Relaxed structures: Sn3N4

In Sn3N4, every N atom was replaced by P or As. Each began in the structure of Sn3N4, and the atoms and the lattice relaxed within its symmetry.

Sn3P4 (P63/m), unstable to distortion according to a learned potential, relaxed in PBEsol (VASP):
{"group": "P6_3/m", "cell": {"a": 10.695, "c": 4.065}, "sites": [["P", "2d", "1/3", "2/3", 0.75], ["P", "6h", 0.031, 0.3949, 0.25], ["Sn", "6h", 0.1765, 0.3987, 0.75]]}

Sn3As4 (P63/m), unstable to distortion according to a learned potential, relaxed in PBEsol (VASP):
{"group": "P6_3/m", "cell": {"a": 10.968, "c": 4.253}, "sites": [["As", "2d", "1/3", "2/3", 0.75], ["As", "6h", 0.0464, 0.4113, 0.25], ["Sn", "6h", 0.1824, 0.3911, 0.75]]}
